Relaxed structures: Hf2Ta2C3

Films of Hf2Ta2C3 with (11-20) faces were cut to different thicknesses. Each has the bulk's composition, and bare surfaces. Indices refer to the conventional cell of the ordered crystal (R3m). The in-plane lattice was held at the bulk's, and all atoms relaxed.

Hf2Ta2C3 (R3m), relaxed in PBEsol:
{"group": "R3m", "cell": {"a": 3.184, "c": 30.837}, "sites": [["C", "3a", 0, 0, 0.0857], ["C", "3a", 0, 0, 0.501], ["C", "3a", 0, 0, 0.9947], ["Hf", "3a", 0, 0, 0.2087], ["Hf", "3a", 0, 0, 0.3758], ["Ta", "3a", 0, 0, 0.6261], ["Ta", "3a", 0, 0, 0.7929]]}

The (11-20) surface of Hf2Ta2C3 (R3m), 4.8 Å film, relaxed in r2SCAN:
21
Lattice="10.5133 0.0017 0 -0.977 5.4618 0 0 0 16.1845" pbc="T T F"
Hf 3.796 1.425 6.439
C 7.333 2.357 6.509
C -0.187 2.803 6.53
C 4.227 5.339 6.519
Hf 8.986 0.973 6.565
Ta 5.797 3.801 6.683
Ta 0.454 4.682 6.758
C 0.025 0.145 8.092
Ta 6.343 1.113 8.092
Ta 0.928 2.038 8.092
C 4.734 2.636 8.092
Hf 8.53 3.497 8.092
Hf 3.128 4.225 8.092
C 6.86 5.02 8.092
Ta 0.454 4.682 9.426
Ta 5.797 3.801 9.501
Hf 8.986 0.973 9.62
Hf 3.796 1.425 9.745
C 7.333 2.357 9.676
C -0.187 2.803 9.655
C 4.227 5.339 9.665

The (11-20) surface of Hf2Ta2C3 (R3m), 4.8 Å film, relaxed in PBEsol:
21
Lattice="10.442 0.0001 0 -0.9711 5.4293 0 0 0 16.1845" pbc="T T F"
Hf 3.755 1.445 6.469
C 7.3 2.334 6.52
C -0.21 2.779 6.538
C 4.196 5.32 6.523
Hf 8.93 0.921 6.56
Ta 5.766 3.789 6.683
Ta 0.447 4.656 6.758
C 0.017 0.131 8.092
Ta 6.303 1.109 8.092
Ta 0.921 2.015 8.092
C 4.71 2.639 8.092
Hf 8.483 3.465 8.092
Hf 3.103 4.219 8.092
C 6.828 4.989 8.092
Ta 0.447 4.656 9.426
Ta 5.766 3.789 9.502
Hf 8.93 0.921 9.624
C -0.21 2.779 9.646
Hf 3.755 1.445 9.715
C 7.3 2.334 9.665
C 4.196 5.32 9.661

The (11-20) surface of Hf2Ta2C3 (R3m), 6.4 Å film, relaxed in r2SCAN:
28
Lattice="10.5133 0.0017 0 -0.977 5.4618 0 0 0 17.7767" pbc="T T F"
Hf 3.722 1.381 6.397
Hf 9.026 1.011 6.492
C 7.333 2.327 6.563
C -0.244 2.844 6.56
C 4.232 5.328 6.559
Ta 0.488 4.72 6.714
Ta 5.817 3.799 6.751
C 0.153 0.084 8.041
Ta 6.313 1.092 7.982
C 4.714 2.647 8.047
C 6.895 5.019 7.98
Ta 0.919 2.063 8.06
Hf 8.585 3.496 8.105
Hf 3.117 4.236 8.092
Hf 9.074 0.765 9.671
Hf 3.606 1.505 9.685
C -0.336 2.815 9.736
Ta 0.43 4.794 9.717
C 4.226 5.378 9.729
C 7.383 2.288 9.797
Ta 5.824 3.823 9.794
Ta 6.305 1.068 11.026
Ta 0.977 1.989 11.063
C 0.245 0.113 11.217
C 4.721 2.597 11.218
C 6.845 5.058 11.214
Hf 8.537 3.742 11.285
Hf 3.233 4.112 11.38

The (11-20) surface of Hf2Ta2C3 (R3m), 6.4 Å film, relaxed in PBEsol:
28
Lattice="10.442 0.0001 0 -0.9711 5.4293 0 0 0 17.7767" pbc="T T F"
Hf 3.703 1.402 6.424
Hf 8.967 0.96 6.506
C 7.298 2.313 6.565
C -0.254 2.818 6.564
C 4.201 5.302 6.559
Ta 0.483 4.692 6.727
Ta 5.781 3.781 6.755
Ta 6.275 1.09 8.013
C 6.856 4.99 8.005
C 0.136 0.083 8.054
Ta 0.905 2.051 8.078
C 4.678 2.631 8.063
Hf 8.524 3.466 8.104
Hf 3.097 4.22 8.094
Hf 9.009 0.752 9.672
Hf 3.583 1.505 9.683
C -0.35 2.797 9.723
Ta 0.42 4.766 9.699
C 4.192 5.346 9.714
C 7.341 2.276 9.772
Ta 5.79 3.804 9.764
Ta 6.267 1.066 11.021
Ta 0.968 1.977 11.05
C 0.232 0.103 11.213
C 4.687 2.588 11.218
C 6.812 5.028 11.212
Hf 8.482 3.674 11.271
Hf 3.217 4.116 11.352

The (11-20) surface of Hf2Ta2C3 (R3m), 8.0 Å film, relaxed in r2SCAN:
35
Lattice="10.5133 0.0017 0 -0.977 5.4618 0 0 0 19.3689" pbc="T T F"
Hf 3.775 1.415 6.403
Hf 9.043 0.983 6.495
C 4.242 5.332 6.528
C 7.337 2.318 6.553
C -0.23 2.833 6.575
Ta 5.796 3.795 6.717
Ta 0.485 4.718 6.729
C 0.109 0.106 8.038
Ta 6.349 1.098 8.048
Hf 8.558 3.475 8.045
C 6.896 5.004 7.981
Ta 0.916 2.072 8.115
C 4.724 2.665 8.064
Hf 3.106 4.268 8.077
Hf 9.058 0.733 9.684
Hf 3.667 1.517 9.684
C 7.381 2.259 9.684
C -0.324 2.802 9.684
Ta 5.824 3.81 9.684
Ta 0.381 4.79 9.684
C 4.232 5.409 9.684
C 0.109 0.106 11.331
Ta 6.349 1.098 11.321
Ta 0.916 2.072 11.254
C 4.724 2.665 11.305
Hf 8.558 3.475 11.324
Hf 3.106 4.268 11.292
C 6.896 5.004 11.388
Ta 0.485 4.718 12.64
Ta 5.796 3.795 12.652
C 7.337 2.318 12.816
C -0.23 2.833 12.794
C 4.242 5.332 12.841
Hf 9.043 0.983 12.874
Hf 3.775 1.415 12.966

The (11-20) surface of Hf2Ta2C3 (R3m), 8.0 Å film, relaxed in PBEsol:
35
Lattice="10.442 0.0001 0 -0.9711 5.4293 0 0 0 19.3689" pbc="T T F"
Hf 3.739 1.434 6.437
Hf 8.984 0.933 6.521
C 4.208 5.314 6.541
C 7.296 2.306 6.563
C -0.233 2.804 6.583
Ta 5.764 3.78 6.731
Ta 0.484 4.688 6.748
C 6.858 4.974 8.007
C 0.096 0.097 8.057
Ta 6.303 1.096 8.061
Ta 0.915 2.051 8.121
C 4.691 2.657 8.079
Hf 8.504 3.445 8.055
Hf 3.085 4.25 8.083
Hf 8.999 0.718 9.684
Hf 3.635 1.518 9.684
C 7.336 2.25 9.684
C -0.331 2.771 9.684
Ta 5.785 3.799 9.684
Ta 0.375 4.754 9.684
C 4.196 5.382 9.684
Ta 0.915 2.051 11.248
C 0.096 0.097 11.312
Ta 6.303 1.096 11.307
C 4.691 2.657 11.29
Hf 8.504 3.445 11.314
Hf 3.085 4.25 11.286
C 6.858 4.974 11.361
Ta 5.764 3.78 12.638
Ta 0.484 4.688 12.621
Hf 8.984 0.933 12.847
C 7.296 2.306 12.806
C -0.233 2.804 12.786
C 4.208 5.314 12.828
Hf 3.739 1.434 12.932
